Relaxed structures: BaSrHfTiO6

Biaxial strain was applied to BaSrHfTiO6 in the (001) plane. Positive strain is tensile. The atoms and the rest of the lattice relaxed, so that the only stress is the imposed one.

BaSrHfTiO6 (F-43m), -0.8% biaxial strain in the (001) plane, relaxed in PBEsol (GPAW):
{"group": "I-4m2", "cell": {"a": 5.667, "c": 8.116}, "sites": [["Ba", "2c", 0, 0.5, 0.25], ["Hf", "2b", 0, 0, 0.5], ["O", "4e", 0, 0, 0.2439], ["O", "8g", 0.2431, 0.2431, 0], ["Sr", "2d", 0, 0.5, 0.75], ["Ti", "2a", 0, 0, 0]]}

BaSrHfTiO6 (F-43m), -1.6% biaxial strain in the (001) plane, relaxed in PBEsol (GPAW):
{"group": "I-4m2", "cell": {"a": 5.621, "c": 8.155}, "sites": [["Ba", "2c", 0, 0.5, 0.25], ["Hf", "2b", 0, 0, 0.5], ["O", "4e", 0, 0, 0.2444], ["O", "8g", 0.2428, 0.2428, 0], ["Sr", "2d", 0, 0.5, 0.75], ["Ti", "2a", 0, 0, 0]]}

BaSrHfTiO6 (F-43m), -2.4% biaxial strain in the (001) plane, relaxed in PBEsol (GPAW):
{"group": "I-4m2", "cell": {"a": 5.576, "c": 8.196}, "sites": [["Ba", "2c", 0, 0.5, 0.25], ["Hf", "2b", 0, 0, 0.5], ["O", "4e", 0, 0, 0.2449], ["O", "8g", 0.2425, 0.2425, 0], ["Sr", "2d", 0, 0.5, 0.75], ["Ti", "2a", 0, 0, 0]]}

BaSrHfTiO6 (F-43m), -2.4% biaxial strain in the (001) plane, other dimensions held, relaxed in PBEsol (GPAW):
{"group": "I-4m2", "cell": {"a": 5.576, "c": 8.079}, "sites": [["Ba", "2c", 0, 0.5, 0.25], ["Hf", "2b", 0, 0, 0.5], ["O", "4e", 0, 0, 0.2441], ["O", "8g", 0.2428, 0.2428, 0], ["Sr", "2d", 0, 0.5, 0.75], ["Ti", "2a", 0, 0, 0]]}
